Relaxed structures: CrPt3

In CrPt3, one Cr atom in 8 was replaced by Ag or In. All runs used one cell of 32 atoms, in which the atoms and the lattice relaxed.

Ag substituting for Cr in CrPt3 (Pm-3m), 1 in 8, spin-polarized, relaxed in r2SCAN:
{"group": "Pm-3m", "cell": {"a": 7.807}, "sites": [["Ag", "1a", 0, 0, 0], ["Cr", "1b", 0.5, 0.5, 0.5], ["Cr", "3c", 0, 0.5, 0.5], ["Cr", "3d", 0, 0, 0.5], ["Pt", "12i", 0, 0.2544, 0.2544], ["Pt", "12j", 0.2511, 0.2511, 0.5]]}

Ag substituting for Cr in CrPt3 (Pm-3m), 1 in 8, spin-polarized, relaxed in PBEsol:
{"group": "Pm-3m", "cell": {"a": 7.74}, "sites": [["Ag", "1a", 0, 0, 0], ["Cr", "1b", 0.5, 0.5, 0.5], ["Cr", "3c", 0, 0.5, 0.5], ["Cr", "3d", 0, 0, 0.5], ["Pt", "12i", 0, 0.2548, 0.2548], ["Pt", "12j", 0.2511, 0.2511, 0.5]]}

Ag substituting for Cr in CrPt3 (Pm-3m), 1 in 8, spin-polarized, relaxed in r2SCAN+rVV10:
{"group": "Pm-3m", "cell": {"a": 7.777}, "sites": [["Ag", "1a", 0, 0, 0], ["Cr", "1b", 0.5, 0.5, 0.5], ["Cr", "3c", 0, 0.5, 0.5], ["Cr", "3d", 0, 0, 0.5], ["Pt", "12i", 0, 0.2542, 0.2542], ["Pt", "12j", 0.251, 0.251, 0.5]]}

In substituting for Cr in CrPt3 (Pm-3m), 1 in 8, spin-polarized, relaxed in r2SCAN:
{"group": "Pm-3m", "cell": {"a": 7.823}, "sites": [["Cr", "1b", 0.5, 0.5, 0.5], ["Cr", "3c", 0, 0.5, 0.5], ["Cr", "3d", 0, 0, 0.5], ["In", "1a", 0, 0, 0], ["Pt", "12i", 0, 0.2545, 0.2545], ["Pt", "12j", 0.2512, 0.2512, 0.5]]}

In substituting for Cr in CrPt3 (Pm-3m), 1 in 8, spin-polarized, relaxed in PBEsol:
{"group": "Pm-3m", "cell": {"a": 7.758}, "sites": [["Cr", "1b", 0.5, 0.5, 0.5], ["Cr", "3c", 0, 0.5, 0.5], ["Cr", "3d", 0, 0, 0.5], ["In", "1a", 0, 0, 0], ["Pt", "12i", 0, 0.2552, 0.2552], ["Pt", "12j", 0.2513, 0.2513, 0.5]]}

In substituting for Cr in CrPt3 (Pm-3m), 1 in 8, spin-polarized, relaxed in r2SCAN+rVV10:
{"group": "Pm-3m", "cell": {"a": 7.793}, "sites": [["Cr", "1b", 0.5, 0.5, 0.5], ["Cr", "3c", 0, 0.5, 0.5], ["Cr", "3d", 0, 0, 0.5], ["In", "1a", 0, 0, 0], ["Pt", "12i", 0, 0.2545, 0.2545], ["Pt", "12j", 0.2512, 0.2512, 0.5]]}
